Monoclinic HfW3O8 from first principles

This crystal was built from HfTi3O8 (C2/m; itself made from TiO2 by substitution) by replacing Ti by W.

Method
PBE: plane-wave DFT, gave the structure

Computing times, on virtual CPUs of a shared Intel Xeon (Granite Rapids) server
Method | k-points | One run
PBE | 7×7×7 | 2.5 min on 1 CPU
r2SCAN | 7×7×7 | 3.4 min on 1 CPU
HSE03 | 4×4×4 | 3.8 min on 2 CPUs
One run is the wall time to compute the 12-atom cell from scratch, at fixed geometry with those k-points, plus any analysis of its bands, orbitals and charges, which differs between methods.

The density of states is a broadened average over interpolated bands, and can be 20% or more from the value at the Fermi level itself.

Structure
data_HfW3O8
_symmetry_space_group_name_H-M 'C2/m'
_symmetry_Int_Tables_number 12
_cell_length_a 9.974
_cell_length_b 5.644
_cell_length_c 4.99
_cell_angle_alpha 90
_cell_angle_beta 90.6
_cell_angle_gamma 90
loop_
_atom_site_label
_atom_site_fract_x
_atom_site_fract_y
_atom_site_fract_z
O1 0.3899 0.2625 0.2801
O2 0.6449 0 0.2015
O3 0.1433 0 0.2189
W1 0.25 0.25 0
W2 0 0 0.5
Hf1 0 0.5 0.5

Stability
At 0 K, PBE finds it unstable, with imaginary vibration at the zone centre (down to 357i cm⁻¹).

Properties
Property | PBE
Formation energy (eV/atom) | −2.127
Volume per atom (Å³) | 11.70
Bulk modulus (GPa) | 259
Density of states within 0.4 eV of E_F (states/eV per atom) | 0.43
Shear modulus (GPa) | 119
Highest phonon at Γ (cm⁻¹) | 705

It has no band gap in PBE, and the states at the Fermi level are mainly W d. The machine-learned potential SevenNet-l3i5 has no result, as it relaxes the crystal to another structure.